Relaxed structures: ZnSnN2

Hydrostatic pressure was applied to ZnSnN2. The atoms and the lattice relaxed at each pressure.

ZnSnN2 (I-42d), relaxed in BLYP+U (VASP):
{"group": "I-42d", "cell": {"a": 4.838, "c": 9.744}, "sites": [["N", "8d", 0.2433, 0.75, 0.125], ["Sn", "4b", 0, 0, 0.5], ["Zn", "4a", 0, 0, 0]]}

ZnSnN2 (I-42d), relaxed in ωB97X (VASP):
{"group": "I-42d", "cell": {"a": 4.765, "c": 9.575}, "sites": [["N", "8d", 0.2458, 0.75, 0.625], ["Sn", "4b", 0, 0, 0.5], ["Zn", "4a", 0, 0, 0]]}

ZnSnN2 (I-42d), at 2.5 GPa, relaxed in HSE06 (our DFT code):
{"group": "I-42d", "cell": {"a": 4.721, "c": 9.517}, "sites": [["N", "8d", 0.2495, 0.75, 0.125], ["Sn", "4b", 0, 0, 0.5], ["Zn", "4a", 0, 0, 0]]}

ZnSnN2 (I-42d), at 2.5 GPa, relaxed in PBEsol (our DFT code):
{"group": "I-42d", "cell": {"a": 4.705, "c": 9.522}, "sites": [["N", "8d", 0.2433, 0.75, 0.125], ["Sn", "4b", 0, 0, 0.5], ["Zn", "4a", 0, 0, 0]]}

ZnSnN2 (I-42d), at 2.5 GPa, relaxed in r2SCAN (our DFT code):
{"group": "I-42d", "cell": {"a": 4.718, "c": 9.535}, "sites": [["N", "8d", 0.2459, 0.75, 0.125], ["Sn", "4b", 0, 0, 0.5], ["Zn", "4a", 0, 0, 0]]}

ZnSnN2 (I-42d), at 2.5 GPa, relaxed in BLYP+U (VASP):
{"group": "I-42d", "cell": {"a": 4.804, "c": 9.688}, "sites": [["N", "8d", 0.2422, 0.75, 0.125], ["Sn", "4b", 0, 0, 0.5], ["Zn", "4a", 0, 0, 0]]}

ZnSnN2 (I-42d), at 2.5 GPa, relaxed in r2SCAN+D3(BJ)-ATM (our DFT code):
{"group": "I-42d", "cell": {"a": 4.707, "c": 9.518}, "sites": [["N", "8d", 0.2456, 0.75, 0.125], ["Sn", "4b", 0, 0, 0.5], ["Zn", "4a", 0, 0, 0]]}

ZnSnN2 (I-42d), at 2.5 GPa, relaxed in MS-B86bl (VASP):
{"group": "I-42d", "cell": {"a": 4.756, "c": 9.587}, "sites": [["N", "8d", 0.245, 0.75, 0.125], ["Sn", "4b", 0, 0, 0.5], ["Zn", "4a", 0, 0, 0]]}

ZnSnN2 (I-42d), at 2.5 GPa, relaxed in ωB97X (VASP):
{"group": "I-42d", "cell": {"a": 4.738, "c": 9.535}, "sites": [["N", "8d", 0.2467, 0.75, 0.625], ["Sn", "4b", 0, 0, 0.5], ["Zn", "4a", 0, 0, 0]]}

ZnSnN2 (I-42d), at 2.5 GPa, relaxed in LDA (SIESTA):
{"group": "I-42d", "cell": {"a": 4.682, "c": 9.494}, "sites": [["N", "8d", 0.2401, 0.75, 0.125], ["Sn", "4b", 0, 0, 0.5], ["Zn", "4a", 0, 0, 0]]}

ZnSnN2 (I-42d), at 5 GPa, relaxed in HSE06 (our DFT code):
{"group": "I-42d", "cell": {"a": 4.696, "c": 9.48}, "sites": [["N", "8d", 0.2486, 0.75, 0.125], ["Sn", "4b", 0, 0, 0.5], ["Zn", "4a", 0, 0, 0]]}

ZnSnN2 (I-42d), at 5 GPa, relaxed in PBEsol (our DFT code):
{"group": "I-42d", "cell": {"a": 4.679, "c": 9.484}, "sites": [["N", "8d", 0.2426, 0.75, 0.125], ["Sn", "4b", 0, 0, 0.5], ["Zn", "4a", 0, 0, 0]]}

ZnSnN2 (I-42d), at 5 GPa, relaxed in r2SCAN (our DFT code):
{"group": "I-42d", "cell": {"a": 4.692, "c": 9.497}, "sites": [["N", "8d", 0.2451, 0.75, 0.125], ["Sn", "4b", 0, 0, 0.5], ["Zn", "4a", 0, 0, 0]]}

ZnSnN2 (I-42d), at 5 GPa, relaxed in BLYP+U (VASP):
{"group": "I-42d", "cell": {"a": 4.772, "c": 9.637}, "sites": [["N", "8d", 0.2412, 0.75, 0.125], ["Sn", "4b", 0, 0, 0.5], ["Zn", "4a", 0, 0, 0]]}

ZnSnN2 (I-42d), at 5 GPa, relaxed in r2SCAN+D3(BJ)-ATM (our DFT code):
{"group": "I-42d", "cell": {"a": 4.682, "c": 9.482}, "sites": [["N", "8d", 0.2448, 0.75, 0.125], ["Sn", "4b", 0, 0, 0.5], ["Zn", "4a", 0, 0, 0]]}

ZnSnN2 (I-42d), at 5 GPa, relaxed in MS-B86bl (VASP):
{"group": "I-42d", "cell": {"a": 4.728, "c": 9.544}, "sites": [["N", "8d", 0.244, 0.75, 0.125], ["Sn", "4b", 0, 0, 0.5], ["Zn", "4a", 0, 0, 0]]}

ZnSnN2 (I-42d), at 5 GPa, relaxed in ωB97X (VASP):
{"group": "I-42d", "cell": {"a": 4.713, "c": 9.497}, "sites": [["N", "8d", 0.2476, 0.75, 0.625], ["Sn", "4b", 0, 0, 0.5], ["Zn", "4a", 0, 0, 0]]}

ZnSnN2 (I-42d), at 5 GPa, relaxed in LDA (SIESTA):
{"group": "I-42d", "cell": {"a": 4.657, "c": 9.456}, "sites": [["N", "8d", 0.2395, 0.75, 0.125], ["Sn", "4b", 0, 0, 0.5], ["Zn", "4a", 0, 0, 0]]}

ZnSnN2 (I-42d), at 7.5 GPa, relaxed in HSE06 (our DFT code):
{"group": "I-42d", "cell": {"a": 4.671, "c": 9.446}, "sites": [["N", "8d", 0.2477, 0.75, 0.125], ["Sn", "4b", 0, 0, 0.5], ["Zn", "4a", 0, 0, 0]]}

ZnSnN2 (I-42d), at 7.5 GPa, relaxed in PBEsol (our DFT code):
{"group": "I-42d", "cell": {"a": 4.654, "c": 9.449}, "sites": [["N", "8d", 0.2418, 0.75, 0.125], ["Sn", "4b", 0, 0, 0.5], ["Zn", "4a", 0, 0, 0]]}

ZnSnN2 (I-42d), at 7.5 GPa, relaxed in r2SCAN (our DFT code):
{"group": "I-42d", "cell": {"a": 4.668, "c": 9.463}, "sites": [["N", "8d", 0.2444, 0.75, 0.125], ["Sn", "4b", 0, 0, 0.5], ["Zn", "4a", 0, 0, 0]]}

ZnSnN2 (I-42d), at 7.5 GPa, relaxed in BLYP+U (VASP):
{"group": "I-42d", "cell": {"a": 4.743, "c": 9.591}, "sites": [["N", "8d", 0.2404, 0.75, 0.125], ["Sn", "4b", 0, 0, 0.5], ["Zn", "4a", 0, 0, 0]]}

ZnSnN2 (I-42d), at 7.5 GPa, relaxed in r2SCAN+D3(BJ)-ATM (our DFT code):
{"group": "I-42d", "cell": {"a": 4.658, "c": 9.449}, "sites": [["N", "8d", 0.2441, 0.75, 0.125], ["Sn", "4b", 0, 0, 0.5], ["Zn", "4a", 0, 0, 0]]}

ZnSnN2 (I-42d), at 7.5 GPa, relaxed in MS-B86bl (VASP):
{"group": "I-42d", "cell": {"a": 4.703, "c": 9.502}, "sites": [["N", "8d", 0.2432, 0.75, 0.125], ["Sn", "4b", 0, 0, 0.5], ["Zn", "4a", 0, 0, 0]]}

ZnSnN2 (I-42d), at 7.5 GPa, relaxed in ωB97X (VASP):
{"group": "I-42d", "cell": {"a": 4.689, "c": 9.463}, "sites": [["N", "8d", 0.2483, 0.75, 0.625], ["Sn", "4b", 0, 0, 0.5], ["Zn", "4a", 0, 0, 0]]}

ZnSnN2 (I-42d), at 7.5 GPa, relaxed in LDA (SIESTA):
{"group": "I-42d", "cell": {"a": 4.634, "c": 9.423}, "sites": [["N", "8d", 0.2389, 0.75, 0.125], ["Sn", "4b", 0, 0, 0.5], ["Zn", "4a", 0, 0, 0]]}
